Monoclinic Te2BiAsCl2 from first principles

Te2BiAsCl2 was derived from TeAsCl (P63mc) by replacing 50% of the As by Bi in an ordered pattern.

HSE06+D3: hybrid DFT (VASP), gave the structure
r2SCAN+D3(BJ): meta-GGA DFT (our DFT code), relaxed for itself
PET-MAD-S 1.6+D3(BJ): machine-learned potential, relaxed for itself

Computing times, on virtual CPUs of a shared AMD EPYC server
Method | k-points | One run
HSE06+D3 (VASP) | 3×3×3 | not given
r2SCAN+D3(BJ) (our DFT code) | 7×7×7 | 3.8 min on 4 CPUs
r2SCAN+rVV10 (VASP) | 7×7×7 | not given
mTASK (VASP) | 7×7×7 | not given
DD-r2SCANH (our DFT code) | 4×4×4 | 2.2 min on 6 CPUs
PET-MAD-S 1.6+D3(BJ) | n/a | under 1 s on 1 CPU
One run is the wall time to compute the 12-atom cell from scratch, at fixed geometry with those k-points, plus any analysis of its bands, orbitals and charges, which differs between methods. One run of DD-r2SCANH (our DFT code) leaves out the run for its permittivity. Semilocal runs correct the energies, forces and stresses of HSE06+D3 (VASP) for a coarse k-mesh, and a single run's time leaves them out.

Spin-orbit coupling is left out of the properties listed below, though the crystal holds Bi and Te. HSE06+D3 (VASP): In tests on layered crystals, this functional mostly had a layer's own lattice within 1%, but put the layers 2 to 3% too far apart. The HSE06+D3 k-mesh is coarse, which can put its gap about 0.1 eV off.

{"space_group": "Cm (No. 8)", "abc_angstrom": [26.736, 4.043, 7.069], "angles": [90, 105.06, 90], "sites": [["Cl", "2a", 0.064, 0, 0.0615], ["Cl", "2a", 0.5675, 0, 0.5641], ["Cl", "2a", 0.3215, 0, 0.3225], ["Cl", "2a", 0.8112, 0, 0.8167], ["Bi", "2a", 0.0077, 0, 0.3289], ["As", "2a", 0.4902, 0, 0.8282], ["Bi", "2a", 0.7595, 0, 0.4348], ["As", "2a", 0.2394, 0, 0.9033], ["Te", "2a", 0.1856, 0, 0.5311], ["Te", "2a", 0.6834, 0, 0.0076], ["Te", "2a", 0.9345, 0, 0.6142], ["Te", "2a", 0.4336, 0, 0.0853]]}

Method | Band gap (eV) | Formation energy (eV/atom) | Volume per atom (Å³) | Bulk modulus (GPa)
HSE06+D3 | 1.51 | n/a | 30.74 | n/a
r2SCAN+D3(BJ) | 1.07 | −0.554 | 30.26 | n/a
PET-MAD-S 1.6+D3(BJ) | n/a | −0.574 | 30.31 | 21

At 0 K, PET-MAD-S 1.6+D3(BJ) finds no imaginary vibration in a supercell of 24 atoms.